Relaxed structures: AlAu2Cu9

In AlAu2Cu9, every Al atom was replaced by Ga, Pd, Ag or Pt. Each began in the structure of AlAu2Cu9, and the atoms and the lattice relaxed within its symmetry.

AlAu2Cu9 (P-3m1), relaxed in optPBE-vdW (VASP):
{"group": "P-3m1", "cell": {"a": 5.335, "c": 6.556}, "sites": [["Al", "1a", 0, 0, 0], ["Au", "2d", "1/3", "2/3", 0.6582], ["Cu", "3e", 0, 0.5, 0], ["Cu", "6i", 0.1637, 0.3274, 0.3242]]}

AlAu2Cu9 (P-3m1), relaxed in BLYP (VASP):
{"group": "P-3m1", "cell": {"a": 5.422, "c": 6.674}, "sites": [["Al", "1a", 0, 0, 0], ["Au", "2d", "1/3", "2/3", 0.6555], ["Cu", "3e", 0, 0.5, 0], ["Cu", "6i", 0.1629, 0.3259, 0.3214]]}

AlAu2Cu9 (P-3m1), relaxed in r2SCAN+SOC (our DFT code):
{"group": "P-3m1", "cell": {"a": 5.24, "c": 6.429}, "sites": [["Al", "1a", 0, 0, 0], ["Au", "2d", "1/3", "2/3", 0.6606], ["Cu", "3e", 0, 0.5, 0], ["Cu", "6i", 0.1641, 0.3282, 0.3258]]}

AlAu2Cu9 (P-3m1), relaxed in WC (SIESTA):
{"group": "P-3m1", "cell": {"a": 5.231, "c": 6.42}, "sites": [["Al", "1a", 0, 0, 0], ["Au", "2d", "1/3", "2/3", 0.6606], ["Cu", "3e", 0, 0.5, 0], ["Cu", "6i", 0.1643, 0.3287, 0.3266]]}

GaAu2Cu9 (P-3m1), relaxed in PBEsol (our DFT code):
{"group": "P-3m1", "cell": {"a": 5.221, "c": 6.404}, "sites": [["Au", "2d", "1/3", "2/3", 0.6613], ["Cu", "3e", 0, 0.5, 0], ["Cu", "6i", 0.1644, 0.3288, 0.327], ["Ga", "1a", 0, 0, 0]]}

GaAu2Cu9 (P-3m1), relaxed in optPBE-vdW (VASP):
{"group": "P-3m1", "cell": {"a": 5.342, "c": 6.562}, "sites": [["Au", "2d", "1/3", "2/3", 0.6608], ["Cu", "3e", 0, 0.5, 0], ["Cu", "6i", 0.1644, 0.3288, 0.3267], ["Ga", "1a", 0, 0, 0]]}

GaAu2Cu9 (P-3m1), relaxed in r2SCAN+SOC (our DFT code):
{"group": "P-3m1", "cell": {"a": 5.242, "c": 6.43}, "sites": [["Au", "2d", "1/3", "2/3", 0.661], ["Cu", "3e", 0, 0.5, 0], ["Cu", "6i", 0.1644, 0.3287, 0.3268], ["Ga", "1a", 0, 0, 0]]}

GaAu2Cu9 (P-3m1), relaxed in HSE06 (our DFT code):
{"group": "P-3m1", "cell": {"a": 5.3, "c": 6.517}, "sites": [["Au", "2d", "1/3", "2/3", 0.6612], ["Cu", "3e", 0, 0.5, 0], ["Cu", "6i", 0.1646, 0.3292, 0.3275], ["Ga", "1a", 0, 0, 0]]}

PdAu2Cu9 (P-3m1), relaxed in PBEsol (our DFT code):
{"group": "P-3m1", "cell": {"a": 5.221, "c": 6.4}, "sites": [["Au", "2d", "1/3", "2/3", 0.6661], ["Cu", "3e", 0, 0.5, 0], ["Cu", "6i", 0.1657, 0.3313, 0.3304], ["Pd", "1a", 0, 0, 0]]}

PdAu2Cu9 (P-3m1), relaxed in optPBE-vdW (VASP):
{"group": "P-3m1", "cell": {"a": 5.343, "c": 6.548}, "sites": [["Au", "2d", "1/3", "2/3", 0.666], ["Cu", "3e", 0, 0.5, 0], ["Cu", "6i", 0.1655, 0.3311, 0.3301], ["Pd", "1a", 0, 0, 0]]}

PdAu2Cu9 (P-3m1), relaxed in r2SCAN+SOC (our DFT code):
{"group": "P-3m1", "cell": {"a": 5.245, "c": 6.428}, "sites": [["Au", "2d", "1/3", "2/3", 0.667], ["Cu", "3e", 0, 0.5, 0], ["Cu", "6i", 0.1658, 0.3316, 0.3309], ["Pd", "1a", 0, 0, 0]]}

PdAu2Cu9 (P-3m1), relaxed in HSE06 (our DFT code):
{"group": "P-3m1", "cell": {"a": 5.302, "c": 6.497}, "sites": [["Au", "2d", "1/3", "2/3", 0.667], ["Cu", "3e", 0, 0.5, 0], ["Cu", "6i", 0.1658, 0.3315, 0.3308], ["Pd", "1a", 0, 0, 0]]}

AgAu2Cu9 (P-3m1), relaxed in PBEsol (our DFT code):
{"group": "P-3m1", "cell": {"a": 5.252, "c": 6.413}, "sites": [["Ag", "1a", 0, 0, 0], ["Au", "2d", "1/3", "2/3", 0.6701], ["Cu", "3e", 0, 0.5, 0], ["Cu", "6i", 0.1669, 0.3337, 0.3343]]}

AgAu2Cu9 (P-3m1), relaxed in optPBE-vdW (VASP):
{"group": "P-3m1", "cell": {"a": 5.381, "c": 6.564}, "sites": [["Ag", "1a", 0, 0, 0], ["Au", "2d", "1/3", "2/3", 0.6705], ["Cu", "3e", 0, 0.5, 0], ["Cu", "6i", 0.1669, 0.3338, 0.3344]]}

AgAu2Cu9 (P-3m1), relaxed in r2SCAN+SOC (our DFT code):
{"group": "P-3m1", "cell": {"a": 5.277, "c": 6.447}, "sites": [["Ag", "1a", 0, 0, 0], ["Au", "2d", "1/3", "2/3", 0.6713], ["Cu", "3e", 0, 0.5, 0], ["Cu", "6i", 0.1671, 0.3341, 0.3349]]}

AgAu2Cu9 (P-3m1), relaxed in HSE06 (our DFT code):
{"group": "P-3m1", "cell": {"a": 5.344, "c": 6.517}, "sites": [["Ag", "1a", 0, 0, 0], ["Au", "2d", "1/3", "2/3", 0.6713], ["Cu", "3e", 0, 0.5, 0], ["Cu", "6i", 0.1673, 0.3346, 0.3353]]}

PtAu2Cu9 (P-3m1), relaxed in r2SCAN (our DFT code):
{"group": "P-3m1", "cell": {"a": 5.254, "c": 6.439}, "sites": [["Au", "2d", "1/3", "2/3", 0.6623], ["Cu", "3e", 0, 0.5, 0], ["Cu", "6i", 0.1653, 0.3307, 0.3293], ["Pt", "1a", 0, 0, 0]]}

PtAu2Cu9 (P-3m1), relaxed in optPBE-vdW (VASP):
{"group": "P-3m1", "cell": {"a": 5.346, "c": 6.553}, "sites": [["Au", "2d", "1/3", "2/3", 0.6617], ["Cu", "3e", 0, 0.5, 0], ["Cu", "6i", 0.1653, 0.3305, 0.3289], ["Pt", "1a", 0, 0, 0]]}

PtAu2Cu9 (P-3m1), relaxed in BLYP (VASP):
{"group": "P-3m1", "cell": {"a": 5.442, "c": 6.664}, "sites": [["Au", "2d", "1/3", "2/3", 0.6596], ["Cu", "3e", 0, 0.5, 0], ["Cu", "6i", 0.165, 0.3299, 0.3273], ["Pt", "1a", 0, 0, 0]]}

PtAu2Cu9 (P-3m1), relaxed in r2SCAN+SOC (our DFT code):
{"group": "P-3m1", "cell": {"a": 5.249, "c": 6.432}, "sites": [["Au", "2d", "1/3", "2/3", 0.6627], ["Cu", "3e", 0, 0.5, 0], ["Cu", "6i", 0.1654, 0.3308, 0.3295], ["Pt", "1a", 0, 0, 0]]}

PtAu2Cu9 (P-3m1), relaxed in HSE06 (our DFT code):
{"group": "P-3m1", "cell": {"a": 5.301, "c": 6.497}, "sites": [["Au", "2d", "1/3", "2/3", 0.6623], ["Cu", "3e", 0, 0.5, 0], ["Cu", "6i", 0.1653, 0.3306, 0.329], ["Pt", "1a", 0, 0, 0]]}

PtAu2Cu9 (P-3m1), relaxed in WC (SIESTA):
{"group": "P-3m1", "cell": {"a": 5.235, "c": 6.418}, "sites": [["Au", "2d", "1/3", "2/3", 0.6616], ["Cu", "3e", 0, 0.5, 0], ["Cu", "6i", 0.1652, 0.3303, 0.3286], ["Pt", "1a", 0, 0, 0]]}
